Relaxed structures: InGaPSb

A uniaxial stress strained InGaPSb along [100]. Positive strain is tensile. Indices refer to the conventional cell of the ordered crystal (Pm). The atoms and the rest of the lattice relaxed, so that the only stress is the imposed one.

InGaPSb (Pm), -0.75% uniaxial strain along [100], relaxed in PBEsol (VASP):
{"group": "Pm", "cell": {"a": 5.946, "b": 4.23, "c": 8.503, "beta": 90.07}, "sites": [["Ga", "1a", 0.0287, 0, 0.5066], ["Ga", "1b", 0.4764, 0.5, 0.74], ["In", "1a", 0.0262, 0, 0.9923], ["In", "1b", 0.4735, 0.5, 0.2608], ["P", "1a", 0.2315, 0, 0.263], ["P", "1a", 0.266, 0, 0.7358], ["Sb", "1b", 0.7281, 0.5, 0.99], ["Sb", "1b", 0.7696, 0.5, 0.5116]]}

InGaPSb (Pm), -1.5% uniaxial strain along [100], relaxed in PBEsol (VASP):
{"group": "Pm", "cell": {"a": 5.901, "b": 4.241, "c": 8.525, "beta": 90.07}, "sites": [["Ga", "1a", 0.0289, 0, 0.5066], ["Ga", "1b", 0.4762, 0.5, 0.7401], ["In", "1a", 0.0263, 0, 0.9923], ["In", "1b", 0.4734, 0.5, 0.2607], ["P", "1a", 0.2314, 0, 0.2629], ["P", "1a", 0.2661, 0, 0.7358], ["Sb", "1b", 0.728, 0.5, 0.99], ["Sb", "1b", 0.7697, 0.5, 0.5117]]}

InGaPSb (Pm), -2.25% uniaxial strain along [100], relaxed in PBEsol (VASP):
{"group": "Pm", "cell": {"a": 5.856, "b": 4.252, "c": 8.547, "beta": 90.07}, "sites": [["Ga", "1a", 0.029, 0, 0.5066], ["Ga", "1b", 0.476, 0.5, 0.7401], ["In", "1a", 0.0267, 0, 0.9923], ["In", "1b", 0.4732, 0.5, 0.2606], ["P", "1a", 0.2312, 0, 0.263], ["P", "1a", 0.2663, 0, 0.7358], ["Sb", "1b", 0.7279, 0.5, 0.99], ["Sb", "1b", 0.7698, 0.5, 0.5116]]}

InGaPSb (Pm), -2.25% uniaxial strain along [100], other dimensions held, relaxed in PBEsol (VASP):
{"group": "Pm", "cell": {"a": 5.856, "b": 4.217, "c": 8.485, "beta": 90.06}, "sites": [["Ga", "1a", 0.029, 0, 0.5066], ["Ga", "1b", 0.4756, 0.5, 0.7401], ["In", "1a", 0.0272, 0, 0.9921], ["In", "1b", 0.4734, 0.5, 0.2609], ["P", "1a", 0.2309, 0, 0.2629], ["P", "1a", 0.2664, 0, 0.7356], ["Sb", "1b", 0.7277, 0.5, 0.9899], ["Sb", "1b", 0.7698, 0.5, 0.5119]]}
